Relaxed structures: AlIn2GaAs4

A uniaxial stress strained AlIn2GaAs4 along [001]. Positive strain is tensile. The atoms and the rest of the lattice relaxed, so that the only stress is the imposed one.

AlIn2GaAs4 (P-42m), -0.8% uniaxial strain along [001], relaxed in r2SCAN (VASP):
{"group": "P-42m", "cell": {"a": 5.891, "c": 5.864}, "sites": [["Al", "1a", 0, 0, 0], ["As", "4n", 0.2496, 0.2496, 0.2292], ["Ga", "1d", 0.5, 0.5, 0], ["In", "2f", 0, 0.5, 0.5]]}

AlIn2GaAs4 (P-42m), -0.8% uniaxial strain along [001], relaxed in PBEsol (VASP):
{"group": "P-42m", "cell": {"a": 5.884, "c": 5.847}, "sites": [["Al", "1a", 0, 0, 0], ["As", "4n", 0.25, 0.25, 0.2297], ["Ga", "1d", 0.5, 0.5, 0], ["In", "2f", 0, 0.5, 0.5]]}

AlIn2GaAs4 (P-42m), +0.8% uniaxial strain along [001], relaxed in r2SCAN (VASP):
{"group": "P-42m", "cell": {"a": 5.859, "c": 5.959}, "sites": [["Al", "1a", 0, 0, 0], ["As", "4n", 0.2495, 0.2495, 0.2295], ["Ga", "1d", 0.5, 0.5, 0], ["In", "2f", 0, 0.5, 0.5]]}

AlIn2GaAs4 (P-42m), +0.8% uniaxial strain along [001], relaxed in PBEsol (VASP):
{"group": "P-42m", "cell": {"a": 5.852, "c": 5.941}, "sites": [["Al", "1a", 0, 0, 0], ["As", "4n", 0.25, 0.25, 0.23], ["Ga", "1d", 0.5, 0.5, 0], ["In", "2f", 0, 0.5, 0.5]]}

AlIn2GaAs4 (P-42m), +1.6% uniaxial strain along [001], relaxed in r2SCAN (VASP):
{"group": "P-42m", "cell": {"a": 5.844, "c": 6.006}, "sites": [["Al", "1a", 0, 0, 0], ["As", "4n", 0.2495, 0.2495, 0.2297], ["Ga", "1d", 0.5, 0.5, 0], ["In", "2f", 0, 0.5, 0.5]]}

AlIn2GaAs4 (P-42m), +1.6% uniaxial strain along [001], relaxed in PBEsol (VASP):
{"group": "P-42m", "cell": {"a": 5.836, "c": 5.988}, "sites": [["Al", "1a", 0, 0, 0], ["As", "4n", 0.2499, 0.2499, 0.2302], ["Ga", "1d", 0.5, 0.5, 0], ["In", "2f", 0, 0.5, 0.5]]}

AlIn2GaAs4 (P-42m), +1.6% uniaxial strain along [001], other dimensions held, relaxed in r2SCAN (VASP):
{"group": "P-42m", "cell": {"a": 5.875, "c": 6.006}, "sites": [["Al", "1a", 0, 0, 0], ["As", "4n", 0.2495, 0.2495, 0.2297], ["Ga", "1d", 0.5, 0.5, 0], ["In", "2f", 0, 0.5, 0.5]]}

AlIn2GaAs4 (P-42m), +1.6% uniaxial strain along [001], other dimensions held, relaxed in PBEsol (VASP):
{"group": "P-42m", "cell": {"a": 5.868, "c": 5.988}, "sites": [["Al", "1a", 0, 0, 0], ["As", "4n", 0.2499, 0.2499, 0.2303], ["Ga", "1d", 0.5, 0.5, 0], ["In", "2f", 0, 0.5, 0.5]]}
